Monoclinic Ag4Cr3NiO8 from first principles

The starting structure is that of Li4Cr3NiO8 (P2/m), with Li replaced by Ag.

Method
VASP relaxed the atoms and the lattice in PBE+U, with PBE PAW potentials (O, Cr_pv, Ni_pv, Ag), a 520 eV cutoff, Gaussian smearing of 0.05 eV, U = 3.7 eV on Cr d, U = 6.2 eV on Ni d and 5×4×4 k-points along the computed cell's own vectors. r2SCAN was run once at that geometry, with no U, from the same starting spins. Its potential for Cr has the 3p shell in the core. The spins are collinear and spin–orbit coupling is left out, so no moment has an orbital part. An atom's moment is the part within a sphere round it, so the atoms' moments needn't add up to the cell's. In a test, such moments on V to Ni lay typically 0.2 to 0.4 μB from measured ordered moments. In a test, a search of spin orders like the one below ended with antiparallel spins for three in four known antiferromagnets, and with parallel ones for seven in eight ferromagnets.

Computing times, on virtual CPUs of a shared Intel Xeon server
Method | k-points | Work | Runs | Total CPU time
PBE+U (VASP) | 5×4×4 | 1 cell of 16 atoms, relaxed | 12 | 5.8 h
r2SCAN (VASP) | 5×4×4 | 1 cell of 16 atoms, fixed geometry | 1 | 57 min
A total includes any relaxation, mostly from another method's geometry, and further runs for band edges, spin states, other properties or references, whose cells and meshes can differ.

A machine-learned potential finds that the relaxed structure, once disturbed, distorts and gains about 130 meV per atom or more. The atoms moved far, or the cell changed much in shape, as it relaxed. So its bonds may not be those of the starting structure. In a metal, r2SCAN tends to overstate moments. The PBE+U formation energy is against the pure elements, each relaxed by the same method but with no U on Cr or Ni. It includes the fitted corrections of Wang et al. (2021) that the Materials Project uses: −0.687 eV for each O, −1.999 eV for each Cr and −2.541 eV for each Ni. In a test on known compounds, such values lay typically 0.05 eV per atom from measured enthalpies, and over 0.18 in one case of ten. It doesn't show whether the crystal is stable against other compounds.

Structure
The crystal is monoclinic, P2/m (No. 10), with a = 5.320 Å, b = 5.993 Å, c = 6.251 Å, β = 109.9°. These and the sites are of the conventional cell, and the computed one has 16 atoms.

Element | Site | Position | Spin moment in PBE+U (μB) | Spin moment in r2SCAN (μB)
O | 2m | 0.0966, 0, 0.8249 | −0.07 | −0.02
O | 2n | 0.1016, 1/2, 0.8246 | −0.06 | −0.02
O | 4o | 0.3969, 0.2569, 0.1807 | −0.09 | −0.03
Cr | 2i | 0, 0.2499, 0 | 2.94 | 2.84
Cr | 1e | 1/2, 1/2, 0 | 2.96 | 2.86
Ni | 1d | 1/2, 0, 0 | 1.70 | 1.44
Ag | 1g | 1/2, 0, 1/2 | −0.01 | 0.01
Ag | 1h | 1/2, 1/2, 1/2 | −0.11 | −0.05
Ag | 2k | 0, 0.2461, 1/2 | −0.03 | 0.00

Results
Property | Method and value
Net spin moment of the 16-atom cell | PBE+U gives 10.00 μB, r2SCAN gives 10.00 μB
Formation energy | PBE+U gives −1.358 eV/atom
Volume | PBE+U gives 11.72 Å³ per atom

In PBE+U the state given has parallel spins, and no gap or one of under 0.1 eV. Its spins started with sizes of 4 μB on Cr and 1 μB on Ni. The crystal was first relaxed from a start with parallel spins, and two other patterns of signs were then tried at that geometry. The first state is the one given. The nearest other had antiparallel spins that don't cancel, with a net moment of 1.80 μB for this cell, and lay 16 meV per atom of Cr or Ni above it. An order that wasn't tried may lie lower. The relaxation kept the symmetry of the atoms and their starting spins. Any distortions of under 0.02 Å were then averaged out.